Computed properties of Ag5Cu2 (R-3m)

The starting structure is a calculated one from the Open Quantum Materials Database.

Method
Structure relaxed by r2SCAN in our DFT code. Relaxed separately: PBEsol (our DFT code) and the machine-learned potential PET-OMat-S.

Computing times, on virtual CPUs of a shared AMD EPYC server
Method | k-points | One run
r2SCAN (our DFT code) | 15×15×15 | 1.9 min on 6 CPUs
r2SCAN (VASP) | 15×15×15 | not given
PBEsol (our DFT code) | 15×15×15 | 2.5 min on 4 CPUs
r2SCAN+SOC (our DFT code) | 15×15×15 | 2.3 min on 8 CPUs
PET-OMat-S | n/a | under 1 s on 1 CPU
One run is the wall time to compute the 7-atom cell from scratch, at fixed geometry with those k-points, plus any analysis of its bands, orbitals and charges, which differs between methods.

The density of states is a broadened average over interpolated bands, and can be 20% or more from the value at the Fermi level itself.

Structure
The crystal is trigonal, R-3m (No. 166, hexagonal axes), with a = 2.840 Å, c = 47.332 Å. Its sites are Cu 6c (0, 0, 0.1473); Ag 3a (0, 0, 0), 6c (0, 0, 0.2822), 6c (0, 0, 0.4355).

Properties
Property | r2SCAN | PBEsol | PET-OMat-S
Formation energy (eV/atom) | 0.075 | 0.069 | 0.065
Volume per atom (Å³) | 15.74 | 15.27 | 16.21
Bulk modulus (GPa) | n/a | 128 | 97
Density of states at E_F (states/eV per atom) | 0.26 | 0.28 | n/a
Highest phonon at Γ (cm⁻¹) | n/a | 240 | 223

It has no band gap in r2SCAN.

Stability
At 0 K, PBEsol finds no imaginary vibration at the zone centre. In r2SCAN it is unstable against its elements.